Hexagonal SrTi2HfO6 from first principles

SrTi2HfO6 was built from SrAl2HfO6 (P-6m2; itself made from YLuO3 by substitution) by replacing Al by Ti.

Method
We optimised the atoms and lattice with plane-wave PBEsol in VASP, keeping the symmetry. We then ran rMS-RPBEl (VASP) on the result. For comparison we relaxed it with the machine-learned potential PET-OMat-S.

Computing times, on virtual CPUs of a shared AMD EPYC server
Method | k-points | One run
PBEsol (VASP) | 10×10×3 | not given
r2SCAN (VASP) | 10×10×3 | not given
rMS-RPBEl (VASP) | 10×10×3 | not given
HSE06 (VASP) | 6×6×2 | not given
PET-OMat-S | n/a | under 1 s on 1 CPU
PBEsol+DMFT (w2dynamics) | 12×12×4 | 9.9 min on 8 CPUs
One run is the wall time to compute the 10-atom cell from scratch, at fixed geometry with those k-points, plus any analysis of its bands, orbitals and charges, which differs between methods. DMFT's k-points and times are for primitive cells, which can have fewer atoms, and one run covers its bands and all the iterations of its loop.

A machine-learned potential finds that this structure, once disturbed, distorts and gains at least 435 meV per atom. PBEsol often misses the gap of magnetic compounds like this one. rMS-RPBEl is a regularised meta-GGA “made simple”, meant for molecules on metals. The density of states is a broadened average over interpolated bands, and can be 20% or more from the value at the Fermi level itself. The spins were started parallel, and another order may lie lower. A review of the runs doubts the density of states and spin moment per atom from r2SCAN (VASP), as the run may have ended in a false, metastable or unconverged electronic or spin state.

Structure
The crystal is hexagonal (P-6m2). Its primitive cell in POSCAR format:
SrTi2HfO6
1.0
3.554 0 0
-1.777 3.0779 0
0 0 12.0995
O Ti Sr Hf
6 2 1 1
Direct
0.6667 0.3333 0.2924
0.6667 0.3333 0.7076
0 0 0.5
0 0 0
0.3333 0.6667 0.1669
0.3333 0.6667 0.8331
0 0 0.2528
0 0 0.7472
0.6667 0.3333 0.5
0.3333 0.6667 0

Properties
Formation energy (eV/atom): PBEsol gives −2.498
Spin moment per atom (μB): PBEsol gives 0.18, rMS-RPBEl gives 0.18
Volume per atom (Å³): PBEsol gives 13.24, PET-OMat-S gives 13.74
Density of states at E_F (states/eV per atom): PBEsol gives 0.79, rMS-RPBEl gives 0.68

It has no band gap in PBEsol, and the states at the Fermi level are mainly Ti d. Dynamical mean-field theory (PBEsol+DMFT in w2dynamics; U = 4.6 eV and J = 0.57 eV on Ti d; a static U of 8 eV on O p) describes the paramagnet at 600 K. Such results depend on U and J, and some true Mott insulators stay metals. The paramagnet is a bad metal, in which d electrons of Ti scatter too strongly to form quasiparticles, so it has no mass enhancement. It has unscreened d moments of up to 0.9 μB.

Stability
At 0 K, PET-OMat-S finds it unstable, with imaginary vibration at the zone centre (down to 404i cm⁻¹).